Relaxed structures: SnPt2S6

In a sheet of SnPt2S6, every Pt atom was replaced by V or Zr. Each began in the structure of SnPt2S6, and the atoms and the in-plane lattice relaxed within its symmetry.

A sheet of SnPt2S6, relaxed in PBE (GPAW):
9
Lattice="6.2469 0 0 -3.1235 5.41 0 0 0 15.6194" pbc="T T F"
S 4.022 0 6.495
S 1.113 1.927 6.495
S -2.011 3.483 6.495
Sn 0 0 7.81
Pt 3.123 1.803 7.81
Pt 0 3.607 7.81
S 2.225 0 9.125
S -1.113 1.927 9.125
S 2.011 3.483 9.125

A sheet of SnPt2S6, relaxed in PBEsol (VASP):
9
Lattice="6.1691 0 0 -3.0846 5.3426 0 0 0 15.6194" pbc="T T F"
S 3.966 0 6.505
S 1.102 1.908 6.505
S -1.983 3.435 6.505
Sn 0 0 7.81
Pt 3.085 1.781 7.81
Pt 0 3.562 7.81
S 2.203 0 9.114
S -1.102 1.908 9.114
S 1.983 3.435 9.114

A sheet of SnPt2S6, relaxed in WC (SIESTA):
9
Lattice="6.2029 0 0 -3.1015 5.3719 0 0 0 15.6194" pbc="T T F"
S 3.987 0 6.481
S 1.108 1.919 6.481
S -1.994 3.453 6.481
Sn 0 0 7.81
Pt 3.101 1.791 7.81
Pt 0 3.581 7.81
S 2.216 0 9.138
S -1.108 1.919 9.138
S 1.994 3.453 9.138

A sheet of SnV2S6, spin-polarized, unstable to distortion according to a learned potential, relaxed in PBE (GPAW):
9
Lattice="6.0414 0 0 -3.0207 5.232 0 0 0 15.6195" pbc="T T F"
S 3.889 0 6.401
S 1.076 1.864 6.401
S -1.945 3.368 6.401
Sn 0 0 7.81
V 3.021 1.744 7.81
V 0 3.488 7.81
S 2.152 0 9.218
S -1.076 1.864 9.218
S 1.945 3.368 9.218

A sheet of SnV2S6, spin-polarized, unstable to distortion according to a learned potential, relaxed in PBEsol (VASP):
9
Lattice="5.9339 0 0 -2.9669 5.1389 0 0 0 15.6195" pbc="T T F"
S 3.806 0 6.406
S 1.064 1.843 6.406
S -1.903 3.296 6.406
Sn 0 0 7.81
V 2.967 1.713 7.81
V 0 3.426 7.81
S 2.128 0 9.214
S -1.064 1.843 9.214
S 1.903 3.296 9.214

A sheet of SnV2S6, spin-polarized, unstable to distortion according to a learned potential, relaxed in WC (SIESTA):
9
Lattice="5.9775 0 0 -2.9887 5.1767 0 0 0 15.6195" pbc="T T F"
S 3.829 0 6.386
S 1.074 1.861 6.386
S -1.915 3.316 6.386
Sn 0 0 7.81
V 2.989 1.726 7.81
V 0 3.451 7.81
S 2.148 0 9.234
S -1.074 1.861 9.234
S 1.915 3.316 9.234

A sheet of SnZr2S6, relaxed in PBE (GPAW):
9
Lattice="6.3979 0 0 -3.199 5.5408 0 0 0 15.7204" pbc="T T F"
S 4.255 0 6.397
S 1.071 1.856 6.397
S -2.128 3.685 6.397
Sn 0 0 7.86
Zr 3.199 1.847 7.86
Zr 0 3.694 7.86
S 2.143 0 9.323
S -1.071 1.856 9.323
S 2.128 3.685 9.323

A sheet of SnZr2S6, relaxed in PBEsol (VASP):
9
Lattice="6.3134 0 0 -3.1567 5.4675 0 0 0 15.7204" pbc="T T F"
S 4.2 0 6.396
S 1.057 1.831 6.396
S -2.1 3.637 6.396
Sn 0 0 7.86
Zr 3.157 1.823 7.86
Zr 0 3.645 7.86
S 2.114 0 9.325
S -1.057 1.831 9.325
S 2.1 3.637 9.325

A sheet of SnZr2S6, relaxed in WC (SIESTA):
9
Lattice="6.3374 0 0 -3.1687 5.4883 0 0 0 15.7204" pbc="T T F"
S 4.199 0 6.381
S 1.069 1.852 6.381
S -2.099 3.636 6.381
Sn 0 0 7.86
Zr 3.169 1.829 7.86
Zr 0 3.659 7.86
S 2.139 0 9.339
S -1.069 1.852 9.339
S 2.099 3.636 9.339

A sheet of SnV2S6, held on the lattice of SnPt2S6, spin-polarized, relaxed in PBE (GPAW):
9
Lattice="6.247 0 0 -3.1235 5.4101 0 0 0 15.6194" pbc="T T F"
S 4.007 0 6.462
S 1.12 1.939 6.462
S -2.004 3.471 6.462
Sn 0 0 7.81
V 3.124 1.803 7.81
V 0 3.607 7.81
S 2.24 0 9.157
S -1.12 1.939 9.157
S 2.004 3.471 9.157

A sheet of SnV2S6, held on the lattice of SnPt2S6, spin-polarized, relaxed in PBEsol (VASP) (doubtful):
9
Lattice="6.17 0 0 -3.085 5.3433 0 0 0 15.6194" pbc="T T F"
S 3.921 0 6.479
S 1.124 1.948 6.479
S -1.961 3.396 6.479
Sn 0 0 7.81
V 3.085 1.781 7.81
V 0 3.562 7.81
S 2.249 0 9.141
S -1.124 1.948 9.141
S 1.961 3.396 9.141

A sheet of SnV2S6, held on the lattice of SnPt2S6, spin-polarized, relaxed in WC (SIESTA) (doubtful):
9
Lattice="6.203 0 0 -3.1015 5.372 0 0 0 15.6194" pbc="T T F"
S 3.929 0 6.455
S 1.137 1.97 6.455
S -1.964 3.402 6.455
Sn 0 0 7.81
V 3.102 1.791 7.81
V 0 3.581 7.81
S 2.274 0 9.164
S -1.137 1.97 9.164
S 1.964 3.402 9.164
